Computed properties of Sr2Rh2Pd (Immm)

This crystal was modelled from Sr2Rh2Ni (Immm) by replacing Ni by Pd.

VASP relaxed the cell in r2SCAN, with PBE PAW potentials (Sr_sv, Rh_pv, Pd), a 450 eV cutoff, Gaussian smearing of 0.1 eV. A copy was also relaxed with PBEsol (VASP) and the machine-learned potential PET-OMat-S.

Computing times, on virtual CPUs of a shared Intel Xeon server
Method | k-points | One run
r2SCAN (VASP) | 11×11×11 | not given
r2SCAN (GPAW) | 11×11×11 | 11 min on 8 CPUs
PBEsol (VASP) | 11×11×11 | not given
PET-OMat-S | n/a | under 1 s on 1 CPU
One run is the wall time to compute the 5-atom cell from scratch, at fixed geometry with those k-points, plus any analysis of its bands, orbitals and charges, which differs between methods.

The density of states is a broadened average over interpolated bands, and can be 20% or more from the value at the Fermi level itself.

Orthorhombic, Immm (No. 71), with a = 4.722 Å, b = 5.108 Å, c = 9.433 Å
Pd 2b (1/2, 0, 0)
Sr 4i (0, 0, 0.305)
Rh 4g (0, 0.256, 0)

At 0 K, PET-OMat-S finds no imaginary vibration in a supercell of 40 atoms.

Formation energy (eV/atom): r2SCAN gives −0.360, PBEsol gives −0.274, PET-OMat-S gives −0.325
Volume per atom (Å³): r2SCAN gives 22.75, PBEsol gives 22.07, PET-OMat-S gives 23.29
Bulk modulus (GPa): PET-OMat-S gives 72
Density of states at E_F (states/eV per atom): r2SCAN gives 0.67, PBEsol gives 0.71

It has no band gap in r2SCAN, and the states at the Fermi level are mainly Rh d.